Relaxed structures: TiMoSi2C4

In TiMoSi2C4 at 4 GPa, every Ti atom was replaced by V, Nb or Ta. Each began in the structure of TiMoSi2C4, and the atoms and the lattice relaxed at 4 GPa within its symmetry.

VMoSi2C4 (P3m1), at 4 GPa, relaxed in r2SCAN:
{"group": "P3m1", "cell": {"a": 3.088, "c": 10.732}, "sites": [["C", "1a", 0, 0, 0.0011], ["C", "1a", 0, 0, 0.481], ["C", "1b", "1/3", "2/3", 0.2521], ["C", "1c", "2/3", "1/3", 0.7695], ["Mo", "1a", 0, 0, 0.6808], ["Si", "1b", "1/3", "2/3", 0.4325], ["Si", "1c", "2/3", "1/3", 0.9485], ["V", "1a", 0, 0, 0.1865]]}

VMoSi2C4 (P3m1), at 4 GPa, relaxed in PBEsol:
{"group": "P3m1", "cell": {"a": 3.072, "c": 10.729}, "sites": [["C", "1a", 0, 0, 0.0021], ["C", "1a", 0, 0, 0.4818], ["C", "1b", "1/3", "2/3", 0.2521], ["C", "1c", "2/3", "1/3", 0.7696], ["Mo", "1a", 0, 0, 0.6794], ["Si", "1b", "1/3", "2/3", 0.4325], ["Si", "1c", "2/3", "1/3", 0.9485], ["V", "1a", 0, 0, 0.1859]]}

VMoSi2C4 (P3m1), at 4 GPa, relaxed in r2SCAN+SOC:
{"group": "P3m1", "cell": {"a": 3.088, "c": 10.733}, "sites": [["C", "1a", 0, 0, 0.0011], ["C", "1a", 0, 0, 0.4809], ["C", "1b", "1/3", "2/3", 0.2521], ["C", "1c", "2/3", "1/3", 0.7695], ["Mo", "1a", 0, 0, 0.6808], ["Si", "1b", "1/3", "2/3", 0.4325], ["Si", "1c", "2/3", "1/3", 0.9486], ["V", "1a", 0, 0, 0.1865]]}

VMoSi2C4 (P3m1), at 4 GPa, relaxed in HSE06:
{"group": "P3m1", "cell": {"a": 3.077, "c": 10.694}, "sites": [["C", "1a", 0, 0, 0.002], ["C", "1a", 0, 0, 0.481], ["C", "1b", "1/3", "2/3", 0.2506], ["C", "1c", "2/3", "1/3", 0.7688], ["Mo", "1a", 0, 0, 0.6809], ["Si", "1b", "1/3", "2/3", 0.433], ["Si", "1c", "2/3", "1/3", 0.949], ["V", "1a", 0, 0, 0.1866]]}

NbMoSi2C4 (P3m1), at 4 GPa, relaxed in r2SCAN:
{"group": "P3m1", "cell": {"a": 3.141, "c": 11.012}, "sites": [["C", "1a", 0, 0, 0.487], ["C", "1a", 0, 0, 0.9884], ["C", "1b", "1/3", "2/3", 0.2664], ["C", "1c", "2/3", "1/3", 0.7636], ["Mo", "1a", 0, 0, 0.6807], ["Nb", "1a", 0, 0, 0.1848], ["Si", "1b", "1/3", "2/3", 0.4415], ["Si", "1c", "2/3", "1/3", 0.9395]]}

NbMoSi2C4 (P3m1), at 4 GPa, relaxed in PBEsol:
{"group": "P3m1", "cell": {"a": 3.121, "c": 11.016}, "sites": [["C", "1a", 0, 0, 0.488], ["C", "1a", 0, 0, 0.9893], ["C", "1b", "1/3", "2/3", 0.2668], ["C", "1c", "2/3", "1/3", 0.7638], ["Mo", "1a", 0, 0, 0.6795], ["Nb", "1a", 0, 0, 0.1836], ["Si", "1b", "1/3", "2/3", 0.4418], ["Si", "1c", "2/3", "1/3", 0.9393]]}

NbMoSi2C4 (P3m1), at 4 GPa, relaxed in r2SCAN+SOC:
{"group": "P3m1", "cell": {"a": 3.141, "c": 11.012}, "sites": [["C", "1a", 0, 0, 0.4869], ["C", "1a", 0, 0, 0.9885], ["C", "1b", "1/3", "2/3", 0.2663], ["C", "1c", "2/3", "1/3", 0.7637], ["Mo", "1a", 0, 0, 0.6807], ["Nb", "1a", 0, 0, 0.1848], ["Si", "1b", "1/3", "2/3", 0.4415], ["Si", "1c", "2/3", "1/3", 0.9395]]}

NbMoSi2C4 (P3m1), at 4 GPa, relaxed in HSE06:
{"group": "P3m1", "cell": {"a": 3.13, "c": 10.978}, "sites": [["C", "1a", 0, 0, 0.4866], ["C", "1a", 0, 0, 0.9897], ["C", "1b", "1/3", "2/3", 0.2651], ["C", "1c", "2/3", "1/3", 0.763], ["Mo", "1a", 0, 0, 0.6805], ["Nb", "1a", 0, 0, 0.1852], ["Si", "1b", "1/3", "2/3", 0.4419], ["Si", "1c", "2/3", "1/3", 0.94]]}

TaMoSi2C4 (P3m1), at 4 GPa, relaxed in r2SCAN:
{"group": "P3m1", "cell": {"a": 3.143, "c": 10.994}, "sites": [["C", "1a", 0, 0, 0.4866], ["C", "1a", 0, 0, 0.9892], ["C", "1b", "1/3", "2/3", 0.2655], ["C", "1c", "2/3", "1/3", 0.7637], ["Mo", "1a", 0, 0, 0.681], ["Si", "1b", "1/3", "2/3", 0.4415], ["Si", "1c", "2/3", "1/3", 0.9398], ["Ta", "1a", 0, 0, 0.1847]]}

TaMoSi2C4 (P3m1), at 4 GPa, relaxed in PBEsol:
{"group": "P3m1", "cell": {"a": 3.125, "c": 11.002}, "sites": [["C", "1a", 0, 0, 0.4875], ["C", "1a", 0, 0, 0.9899], ["C", "1b", "1/3", "2/3", 0.2661], ["C", "1c", "2/3", "1/3", 0.7637], ["Mo", "1a", 0, 0, 0.6796], ["Si", "1b", "1/3", "2/3", 0.442], ["Si", "1c", "2/3", "1/3", 0.9393], ["Ta", "1a", 0, 0, 0.1837]]}

TaMoSi2C4 (P3m1), at 4 GPa, relaxed in r2SCAN+SOC:
{"group": "P3m1", "cell": {"a": 3.142, "c": 10.998}, "sites": [["C", "1a", 0, 0, 0.4867], ["C", "1a", 0, 0, 0.9892], ["C", "1b", "1/3", "2/3", 0.2655], ["C", "1c", "2/3", "1/3", 0.7637], ["Mo", "1a", 0, 0, 0.681], ["Si", "1b", "1/3", "2/3", 0.4415], ["Si", "1c", "2/3", "1/3", 0.9398], ["Ta", "1a", 0, 0, 0.1846]]}

TaMoSi2C4 (P3m1), at 4 GPa, relaxed in HSE06:
{"group": "P3m1", "cell": {"a": 3.134, "c": 10.978}, "sites": [["C", "1a", 0, 0, 0.487], ["C", "1a", 0, 0, 0.9895], ["C", "1b", "1/3", "2/3", 0.265], ["C", "1c", "2/3", "1/3", 0.7627], ["Mo", "1a", 0, 0, 0.6809], ["Si", "1b", "1/3", "2/3", 0.4422], ["Si", "1c", "2/3", "1/3", 0.9398], ["Ta", "1a", 0, 0, 0.185]]}
